YGaAl6N8 (C2/m)

The starting structure is that of YSc3N4 (I4/mmm), with Sc replaced by Al and half of the Y replaced by Ga in one ordered arrangement.

Method
VASP relaxed the cell in PBEsol, with PBE PAW potentials (N, Al, Ga_d, Y_sv), a 520 eV cutoff, Gaussian smearing of 0.02 eV. That geometry also served for the hybrid HSE06@PBE (GPAW). A copy was also relaxed with the machine-learned potential MACE-MPA-0.

Computing times, on virtual CPUs of a shared server
Method | k-points | One run
PBEsol (VASP) | 7×7×3 | not given
SCAN (VASP) | 7×7×3 | not given
HSE06@PBE (GPAW) | 4×4×2 | 4 min on 4 CPUs
MACE-MPA-0 | n/a | 1 s on 1 CPU
One run is the wall time to compute the 16-atom cell from scratch, at fixed geometry with those k-points, plus any analysis of its bands, orbitals and charges, which differs between methods.

A machine-learned potential finds that this structure, once disturbed, distorts and gains at least 33 meV per atom.

Properties
Band gap (eV): PBEsol gives 2.67, HSE06@PBE gives 4.17
Formation energy (eV/atom): PBEsol gives −1.150, MACE-MPA-0 gives −1.001
Volume per atom (Å³): PBEsol gives 9.37, MACE-MPA-0 gives 9.58
Bulk modulus (GPa): MACE-MPA-0 gives 220
Harmonic-mean electron mass (m_e): PBEsol gives 0.517
Harmonic-mean hole mass (m_e): PBEsol gives 0.51

In PBEsol the gap is indirect; the valence edge is mainly N p; the conduction edge is mainly Y d.

Stability
At 0 K, MACE-MPA-0 finds it unstable, with imaginary vibration at the zone centre (down to 134i cm⁻¹).

Structure
Monoclinic, C2/m (No. 12), with a = 9.304 Å, b = 4.331 Å, c = 8.310 Å, β = 116.4°
N 2b (0, 1/2, 0), 4i (0.269, 0, 0.137), 4i (0.001, 0, 0.268), 4i (0.260, 0, 0.629), 2d (0, 1/2, 1/2)
Al 4i (0.751, 0, 0.132), 4i (0.501, 0, 0.259), 4i (0.255, 0, 0.382)
Ga 2c (0, 0, 1/2)
Y 2a (0, 0, 0)